Relaxed structures: SnPtSe4

Biaxial strain was applied to SnPtSe4 in the (100) plane. Positive strain is tensile. Indices refer to the conventional cell of the ordered crystal (P2/m). On the hexagonal axes of the simpler crystal in which Sn and Pt aren't told apart, (100) is of the type {0001}. The atoms and the rest of the lattice relaxed, so that the only stress is the imposed one.

SnPtSe4 (P2/m), -0.5% biaxial strain in the (100) plane, relaxed in r2SCAN+D3(BJ) (VASP):
{"group": "P2/m", "cell": {"a": 5.8, "b": 3.762, "c": 6.485, "beta": 91.23}, "sites": [["Pt", "1a", 0, 0, 0], ["Se", "2m", 0.2604, 0, 0.3178], ["Se", "2n", 0.2375, 0.5, 0.8566], ["Sn", "1f", 0, 0.5, 0.5]]}

SnPtSe4 (P2/m), -0.5% biaxial strain in the (100) plane, relaxed in rev-vdW-DF2 (VASP):
{"group": "P2/m", "cell": {"a": 5.563, "b": 3.817, "c": 6.581, "beta": 91.14}, "sites": [["Pt", "1a", 0, 0, 0], ["Se", "2m", 0.2741, 0, 0.316], ["Se", "2n", 0.2479, 0.5, 0.8577], ["Sn", "1f", 0, 0.5, 0.5]]}

SnPtSe4 (P2/m), +0.5% biaxial strain in the (100) plane, relaxed in r2SCAN+D3(BJ) (VASP):
{"group": "P2/m", "cell": {"a": 5.717, "b": 3.8, "c": 6.55, "beta": 91.16}, "sites": [["Pt", "1a", 0, 0, 0], ["Se", "2m", 0.2616, 0, 0.3169], ["Se", "2n", 0.2381, 0.5, 0.8567], ["Sn", "1f", 0, 0.5, 0.5]]}

SnPtSe4 (P2/m), +0.5% biaxial strain in the (100) plane, relaxed in rev-vdW-DF2 (VASP):
{"group": "P2/m", "cell": {"a": 5.46, "b": 3.855, "c": 6.647, "beta": 91.02}, "sites": [["Pt", "1a", 0, 0, 0], ["Se", "2m", 0.2764, 0, 0.3148], ["Se", "2n", 0.2497, 0.5, 0.8577], ["Sn", "1f", 0, 0.5, 0.5]]}

SnPtSe4 (P2/m), +1% biaxial strain in the (100) plane, relaxed in r2SCAN+D3(BJ) (VASP):
{"group": "P2/m", "cell": {"a": 5.674, "b": 3.819, "c": 6.583, "beta": 91.13}, "sites": [["Pt", "1a", 0, 0, 0], ["Se", "2m", 0.2622, 0, 0.3165], ["Se", "2n", 0.2384, 0.5, 0.8568], ["Sn", "1f", 0, 0.5, 0.5]]}

SnPtSe4 (P2/m), +1% biaxial strain in the (100) plane, relaxed in rev-vdW-DF2 (VASP):
{"group": "P2/m", "cell": {"a": 5.411, "b": 3.874, "c": 6.68, "beta": 90.92}, "sites": [["Pt", "1a", 0, 0, 0], ["Se", "2m", 0.2775, 0, 0.3141], ["Se", "2n", 0.2506, 0.5, 0.8576], ["Sn", "1f", 0, 0.5, 0.5]]}

SnPtSe4 (P2/m), +1% biaxial strain in the (100) plane, other dimensions held, relaxed in r2SCAN+D3(BJ) (VASP):
{"group": "P2/m", "cell": {"a": 5.76, "b": 3.819, "c": 6.583, "beta": 91.2}, "sites": [["Pt", "1a", 0, 0, 0], ["Se", "2m", 0.2585, 0, 0.3166], ["Se", "2n", 0.2354, 0.5, 0.8572], ["Sn", "1f", 0, 0.5, 0.5]]}

SnPtSe4 (P2/m), +1% biaxial strain in the (100) plane, other dimensions held, relaxed in rev-vdW-DF2 (VASP):
{"group": "P2/m", "cell": {"a": 5.506, "b": 3.874, "c": 6.68, "beta": 91.13}, "sites": [["Pt", "1a", 0, 0, 0], ["Se", "2m", 0.2732, 0, 0.3148], ["Se", "2n", 0.2468, 0.5, 0.8585], ["Sn", "1f", 0, 0.5, 0.5]]}
